Computed properties of Ge3Zr2TiO9 (Amm2)

Ge3Zr2TiO9 was modelled from Pb3Zr2TiO9 (Amm2; itself made from PbZrO3 by substitution) by replacing Pb by Ge.

We optimised the atoms and lattice with plane-wave PBEsol, keeping the symmetry. We then ran the hybrid PBE0 on the result. For comparison we relaxed it with the machine-learned potential SevenNet-0.

Computing times, on virtual CPUs of a shared Intel Xeon (Granite Rapids) server
Method | k-points | One run
PBEsol | 6×5×5 | 67 s on 1 CPU
r2SCAN+rVV10 | 6×5×5 | 7 min on 2 CPUs
PBE0 | 3×3×3 | 3.4 min on 2 CPUs
SevenNet-0 | n/a | under 1 s on 1 CPU
One run is the wall time to compute the 15-atom cell from scratch, at fixed geometry with those k-points, plus any analysis of its bands, orbitals and charges, which differs between methods.

A machine-learned potential finds that this structure, once disturbed, distorts and gains at least 74 meV per atom. The PBE0 k-mesh misses a band edge, which was reached by a step of 0.67 eV along the PBEsol bands.

The crystal is orthorhombic (Amm2). Its primitive cell in extended XYZ format, in Å:
15
Lattice="3.9131 0 0 0 2.8347 8.9776 0 -2.8347 8.9776" pbc="T T T"
O 1.957 1.272 10.718
O 1.957 -1.272 10.718
O 0 0 3.517
O 1.957 1.293 4.832
O 1.957 -1.293 4.832
O 0 0 15.616
O 1.957 -1.484 7.92
O 1.957 1.484 7.92
O 0 0 9.368
Ti 1.957 0 8.98
Zr 1.957 0 2.954
Zr 1.957 0 15.03
Ge 0 0 5.413
Ge 0 0 17.513
Ge 0 0 11.253

Zr has 6 O at 1.97 to 2.30 Å; Ti has 6 O at 1.82 to 2.15 Å; Ge has 5 O at 1.88 to 2.46 Å.

Property | PBEsol | PBE0 | SevenNet-0
Band gap (eV) | 2.36 | 4.22 | n/a
Formation energy (eV/atom) | −2.327 | n/a | −2.285
Volume per atom (Å³) | 13.28 | n/a | 13.89
Harmonic-mean hole mass (m_e) | 0.76 | n/a | n/a
Highest TO phonon at Γ (cm⁻¹) | 781 | n/a | 780

In PBEsol the gap is indirect; the valence edge is mainly O p and Ge s; the conduction edge is mainly Ge p.

At 0 K, PBEsol finds it unstable, with imaginary vibration at the zone centre (down to 217i cm⁻¹).